Cubic TaIrSn from first principles

This crystal was built from TaIrSi (F-43m) by replacing Si by Sn.

Method
We optimised the atoms and lattice with plane-wave r2SCAN in VASP, keeping the symmetry. For comparison we relaxed it with PBEsol (Quantum ESPRESSO).

Computing times, on virtual CPUs of a shared Intel Xeon server
Method | k-points | One run
r2SCAN (VASP) | 9×9×9 | not given
PBEsol (Quantum ESPRESSO) | 9×9×9 | 2.4 min on 1 CPU
mBJ (VASP) | 9×9×9 | not given
RS-DDH (VASP) | 5×5×5 | not given
HSE06 (VASP) | 4×4×4 | not given
G0W0@PBEsol (VASP) | 6×6×6 | not given
evGW0@r2SCAN (VASP) | 4×4×4 | not given
RPA@r2SCAN (VASP) | n/a | not given
One run is the wall time to compute the 3-atom cell from scratch, at fixed geometry with those k-points, plus any analysis of its bands, orbitals and charges, which differs between methods. One run of RS-DDH (VASP) leaves out the run for its permittivity. Semilocal runs correct the energies, forces and stresses of HSE06 (VASP) for a coarse k-mesh, and a single run's time leaves them out. The RPA's time for a cell covers about twenty starts of its program, on the primitive cell and several k-meshes, which count as one run.

Spin-orbit coupling is left out of the gap, though the crystal holds Ir. A mobility here is the drift mobility that phonons alone allow, with no impurities, defects or alloy disorder; a Hall mobility can be 0.6 to 2 times that. It is from the Boltzmann equation at the r2SCAN geometry, with bands fitted to a separate HSE06 run and spin–orbit coupling added. The phonons and couplings are PBEsol's, as the program for them takes no meta-GGA. The phonons are adjusted to match the speeds of sound and zone-centre vibrations of r2SCAN (VASP), and PBEsol's permittivity is lowered by a rule tuned to measured ones. In tests with r2SCAN the mobility was 0.7 to 1.2 times the highest measured one for the purest crystals (Si, Ge, GaAs and InP). Across 33 crystals this ratio was typically 1.3, as it was with PBEsol, and between 0.8 and 5 in four cases out of five. A change of under about 10% can be numerical. For holes, two kinds of valley lie so close in energy that HSE06's usual error could change the mobility greatly.

Structure
The crystal is cubic (F-43m). Its primitive cell in POSCAR format:
TaIrSn
1.0
0 3.0992 3.0992
3.0992 0 3.0992
3.0992 3.0992 0
Sn Ta Ir
1 1 1
Direct
0.5 0.5 0.5
0 0 0
0.75 0.75 0.75

Properties
Property | r2SCAN | PBEsol
Band gap (eV) | 1.18 | 0.94
Formation energy (eV/atom) | −0.631 | −0.510
Volume per atom (Å³) | 19.84 | 19.50
Electron mobility at 300 K (mean over directions), in cm²/(V s) | 385 | n/a

In r2SCAN the gap is indirect; the valence edge is mainly Ir d and Ta d; the conduction edge is mainly Ta d. The self-consistent evGW0@r2SCAN in the program VASP gives a band gap of 1.32 eV. The hybrid HSE06 in the program VASP disagrees on the band gap, giving 1.63 eV.

Experiment
The measured smallest direct gap is 2.4 eV (Gautier et al., 2015), while r2SCAN gives 1.87 eV.

Stability
At 0 K, r2SCAN finds no imaginary vibration at the zone centre. The RPA's numerical error is about 5 meV per atom in a crystal with a clear gap and 15 in one without, or at times three times that, so it doesn't resolve smaller differences. In RPA@r2SCAN (VASP), at the r2SCAN geometry, this crystal's formation energy from the elements is −0.591 eV/atom.